Relaxed structures: Fe2Pt2Co3

Biaxial strain was applied to Fe2Pt2Co3 in the (100) plane. Positive strain is tensile. Indices refer to the conventional cell of the ordered crystal (I4/mmm). The atoms and the rest of the lattice relaxed, so that the only stress is the imposed one.

Fe2Pt2Co3 (I4/mmm), -1.5% biaxial strain in the (100) plane, spin-polarized, relaxed in PBE (VASP):
{"group": "Immm", "cell": {"a": 2.619, "b": 2.694, "c": 24.839}, "sites": [["Co", "2c", 0, 0, 0.5], ["Co", "4i", 0, 0, 0.0625], ["Fe", "4i", 0, 0, 0.2144], ["Pt", "4i", 0, 0, 0.3616]]}

Fe2Pt2Co3 (I4/mmm), +1.5% biaxial strain in the (100) plane, spin-polarized, relaxed in PBE (VASP):
{"group": "Immm", "cell": {"a": 2.632, "b": 2.699, "c": 25.595}, "sites": [["Co", "2d", 0, 0.5, 0], ["Co", "4j", 0, 0.5, 0.437], ["Fe", "4j", 0, 0.5, 0.286], ["Pt", "4j", 0, 0.5, 0.1383]]}

Fe2Pt2Co3 (I4/mmm), +3% biaxial strain in the (100) plane, spin-polarized, relaxed in PBE (VASP):
{"group": "Immm", "cell": {"a": 2.611, "b": 2.739, "c": 25.973}, "sites": [["Co", "2d", 0, 0.5, 0], ["Co", "4j", 0, 0.5, 0.4368], ["Fe", "4j", 0, 0.5, 0.2861], ["Pt", "4j", 0, 0.5, 0.1382]]}

Fe2Pt2Co3 (I4/mmm), +3% biaxial strain in the (100) plane, other dimensions held, spin-polarized, relaxed in PBE (VASP):
{"group": "Immm", "cell": {"a": 2.659, "b": 2.739, "c": 25.973}, "sites": [["Co", "2c", 0, 0, 0.5], ["Co", "4i", 0, 0, 0.063], ["Fe", "4i", 0, 0, 0.2137], ["Pt", "4i", 0, 0, 0.3619]]}
